Crystal record: Ta3Mn2Pd (P4/mmm)

This crystal was built from Hf3Mn2Pd (P4/mmm) by replacing Hf by Ti, then replacing Ti by Ta.

The geometry is from PBEsol (Quantum ESPRESSO, 50 Ry cutoff) under symmetry constraints. Single-point runs followed with the hybrid HSE06 (VASP). Values from the machine-learned potential MACE-MPA-0 follow a separate relaxation.

Computing times, on virtual CPUs of a shared AMD EPYC server
Method | k-points | One run
PBEsol (Quantum ESPRESSO) | 13×13×4 | 1.8 min on 8 CPUs
r2SCAN (GPAW) | 13×13×4 | not given
OFR2 (VASP) | 13×13×4 | not given
HSE06 (VASP) | 10×10×4 | not given
MACE-MPA-0 | n/a | under 1 s on 1 CPU
One run is the wall time to compute the 6-atom cell from scratch, at fixed geometry with those k-points, plus any analysis of its bands, orbitals and charges, which differs between methods. HSE06 (VASP) takes its exact exchange from every second k-point along each axis.

The properties listed below are for a state with no moment on Mn. The formation energy's elemental references include antiferromagnetic fcc Mn. HSE06 tends to make a metal's bands too wide and its moments too large, so a GGA is often nearer to measurement. The density of states is a broadened average over interpolated bands, and can be 20% or more from the value at the Fermi level itself. A review of the runs doubts the density of states from PBEsol (Quantum ESPRESSO), as the average over energy may be far from the value at the Fermi level itself, and can even change the other way.

The crystal is tetragonal (P4/mmm). Its primitive cell in JSON:
{"lattice_angstrom": [[0.0, -2.0855, 2.0855], [0.0, 2.0855, 2.0855], [-10.093, 0.0, 0.0]], "species": ["Mn", "Mn", "Pd", "Ta", "Ta", "Ta"], "fractional": [[0.5, 0.5, 0.1517], [0.5, 0.5, 0.8483], [0.5, 0.5, 0.5], [0.0, 0.0, 0.0], [0.0, 0.0, 0.3055], [0.0, 0.0, 0.6945]]}

At 0 K, MACE-MPA-0 finds no imaginary vibration in a supercell of 24 atoms.

Property | PBEsol | HSE06 | MACE-MPA-0
Formation energy (eV/atom) | −0.238 | n/a | −0.249
Volume per atom (Å³) | 14.63 | n/a | 15.22
Bulk modulus (GPa) | n/a | n/a | 207
Density of states at E_F (states/eV per atom) | 0.49 | 0.36 | n/a

It has no band gap in PBEsol, and the states at the Fermi level are mainly Ta d and Mn d. It has none in HSE06 either.